Relaxed structures: Ga2Al2GeO8

One point defect at a time was put into Ga2Al2GeO8: O vacancy (next to 2 Al and 1 Ge); Ga vacancy; Ge interstitial. The perfect cell has 26 atoms. Its lattice was held, and the atoms relaxed.

Ga2Al2GeO8 (C2/m), relaxed in r2SCAN:
{"group": "C2/m", "cell": {"a": 11.919, "b": 2.943, "c": 9.283, "beta": 125.06}, "sites": [["Al", "4i", 0.2438, 0, 0.6362], ["Ga", "4i", 0.0397, 0.5, 0.7164], ["Ge", "2a", 0, 0, 0], ["O", "4i", 0.0662, 0.5, 0.9323], ["O", "4i", 0.1155, 0, 0.6906], ["O", "4i", 0.1483, 0.5, 0.4636], ["O", "4i", 0.1596, 0, 0.2228]]}

A neutral O vacancy (next to 2 Al and 1 Ge) in Ga2Al2GeO8 (C2/m), 26-atom cell, relaxed in r2SCAN:
25
Lattice="0 -5.8861 0 5.9593 -1.4715 -0.0234 0.6564 1.4715 7.5953" pbc="T T T"
Ge 0.119 -0.015 0.198
O 4.761 -5.815 0.479
O 4.753 -3.029 0.465
O 0.725 -2.945 1.706
Ga 3.97 -5.87 2.117
Ga 3.946 -2.946 2.092
O 2.897 -1.452 2.285
O 2.892 -4.421 2.352
Al 1.133 -4.326 2.84
Al 1.119 -1.541 2.817
O 5.274 -2.909 3.432
O 5.286 -5.889 3.479
O 1.335 0.001 3.953
O 1.357 -2.932 4.107
Al 5.484 -1.456 4.824
Al 5.497 -4.45 4.888
O 3.669 -1.457 5.139
O 3.665 -4.429 5.21
Ga 2.604 -0.008 5.407
Ga 2.672 -2.932 5.487
O 5.881 -2.939 5.84
O 5.971 -5.907 5.92
O 1.84 -2.87 7.091
O 1.841 -0.092 7.054
Ge 6.593 -2.947 7.559

A neutral O vacancy (next to 2 Al and 1 Ge) in Ga2Al2GeO8 (C2/m), 26-atom cell, relaxed in PBEsol:
25
Lattice="0 -5.9049 0 5.9665 -1.4762 -0.0163 0.6663 1.4762 7.6191" pbc="T T T"
Ge 0.113 -0.014 0.197
O 4.762 -5.836 0.48
O 4.753 -3.035 0.467
O 0.725 -2.955 1.716
Ga 3.984 -5.89 2.131
Ga 3.96 -2.956 2.109
O 2.906 -1.457 2.291
O 2.902 -4.437 2.361
Al 1.138 -4.343 2.847
Al 1.126 -1.545 2.827
O 5.296 -5.91 3.501
O 5.284 -2.92 3.458
O 1.34 0 3.962
O 1.363 -2.942 4.116
Al 5.497 -1.459 4.846
Al 5.509 -4.462 4.906
O 3.672 -4.443 5.23
O 3.675 -1.462 5.156
Ga 2.606 -0.008 5.426
Ga 2.673 -2.942 5.504
O 5.991 -5.925 5.939
O 5.9 -2.947 5.863
O 1.86 -2.88 7.125
O 1.86 -0.089 7.088
Ge 6.611 -2.955 7.591

A neutral Ga vacancy in Ga2Al2GeO8 (C2/m), 26-atom cell, spin-polarized, relaxed in r2SCAN:
25
Lattice="0 -5.8861 0 5.9593 -1.4715 -0.0234 0.6564 1.4715 7.5953" pbc="T T T"
Ge 5.914 -4.423 0.017
O 4.776 -5.879 0.515
O 4.772 -2.949 0.483
O 0.734 -0.013 1.616
O 0.74 -2.935 1.69
Ga 3.979 -2.944 2.137
Ga 3.94 -5.888 2.169
O 2.937 -4.403 2.348
O 2.94 -1.486 2.351
Al 1.15 -4.451 2.771
Al 1.134 -1.441 2.782
O 5.244 -5.866 3.494
O 5.279 -2.978 3.462
O 1.303 -0.003 3.974
O 1.346 -2.935 4.07
Al 5.506 -4.438 4.749
Al 5.608 -1.451 4.747
O 3.842 -1.59 5.344
O 3.776 -4.324 5.385
Ga 2.584 -2.924 5.434
O 5.943 -5.888 5.856
O 5.824 -2.943 5.882
O 1.738 -2.9 7.062
O 1.767 -0.014 7.095
Ge 6.561 -5.868 7.549

A neutral Ga vacancy in Ga2Al2GeO8 (C2/m), 26-atom cell, spin-polarized, relaxed in PBEsol:
25
Lattice="0 -5.9049 0 5.9665 -1.4762 -0.0163 0.6663 1.4762 7.6191" pbc="T T T"
Ge 5.968 -4.412 0.015
O 4.814 -5.895 0.524
O 4.773 -2.956 0.508
O 0.754 -2.948 1.713
O 0.752 -0.014 1.665
Ga 3.967 -5.902 2.176
Ga 3.988 -2.951 2.167
O 2.943 -4.42 2.347
O 2.953 -1.482 2.374
Al 1.155 -4.438 2.795
Al 1.151 -1.467 2.802
O 5.276 -5.887 3.503
O 5.304 -2.975 3.485
O 1.287 0.005 3.995
O 1.342 -2.947 4.097
Al 5.489 -4.437 4.785
Al 5.573 -1.455 4.794
O 3.743 -4.367 5.262
O 3.819 -1.604 5.299
Ga 2.616 -2.961 5.457
O 5.887 -5.893 5.893
O 5.88 -2.943 5.909
O 1.766 -2.937 7.093
O 1.755 0.004 7.13
Ge 6.603 -0.005 7.584

A neutral Ge interstitial in Ga2Al2GeO8 (C2/m), 26-atom cell, relaxed in r2SCAN:
27
Lattice="0 -5.8861 0 5.9593 -1.4715 -0.0234 0.6564 1.4715 7.5953" pbc="T T T"
Ge 5.909 -4.411 -0.008
Ge 0.457 -5.846 0.17
O 4.472 -5.52 0.494
O 4.669 -3.171 0.562
O 0.816 -2.969 1.671
O 1.146 -0.024 1.791
Ga 3.959 -5.851 2.204
Ga 4.044 -3.003 2.228
O 3.057 -1.519 2.425
O 3.002 -4.39 2.635
Al 1.213 -4.403 2.829
Al 1.265 -1.526 2.807
O 5.377 -5.928 3.366
O 5.411 -2.948 3.461
O 1.39 -2.944 4.09
O 1.425 -0.029 4.158
Al 5.548 -4.388 4.724
Al 5.586 -1.51 4.725
O 3.755 -1.5 5.077
O 3.738 -4.396 5.172
Ga 2.71 -2.932 5.405
Ga 2.746 -0.026 5.478
O 5.84 -5.88 5.687
O 5.929 -2.968 5.859
O 1.963 -2.848 7.075
O 1.784 -0.055 7.058
Ge 4.754 0.05 7.272

A neutral Ge interstitial in Ga2Al2GeO8 (C2/m), 26-atom cell, relaxed in PBEsol:
27
Lattice="0 -5.9049 0 5.9665 -1.4762 -0.0163 0.6663 1.4762 7.6191" pbc="T T T"
Ge 5.935 -4.433 -0.011
Ge 0.433 -5.862 0.174
O 4.458 -5.528 0.482
O 4.705 -3.164 0.565
O 0.819 -2.986 1.683
O 1.167 -0.029 1.796
Ga 3.979 -5.875 2.207
Ga 4.064 -3.02 2.236
O 3.071 -1.531 2.429
O 3.024 -4.411 2.669
Al 1.221 -4.423 2.833
Al 1.269 -1.537 2.809
O 5.386 -5.947 3.395
O 5.421 -2.96 3.485
O 1.401 -2.957 4.101
O 1.419 -0.027 4.156
Al 5.562 -4.406 4.749
Al 5.591 -1.512 4.749
O 3.761 -1.495 5.103
O 3.749 -4.415 5.228
Ga 2.716 -2.938 5.426
Ga 2.723 -0.023 5.469
O 5.859 -5.901 5.726
O 5.945 -2.974 5.876
O 1.989 -2.834 7.104
O 1.818 -0.06 7.084
Ge 4.71 0.056 7.295
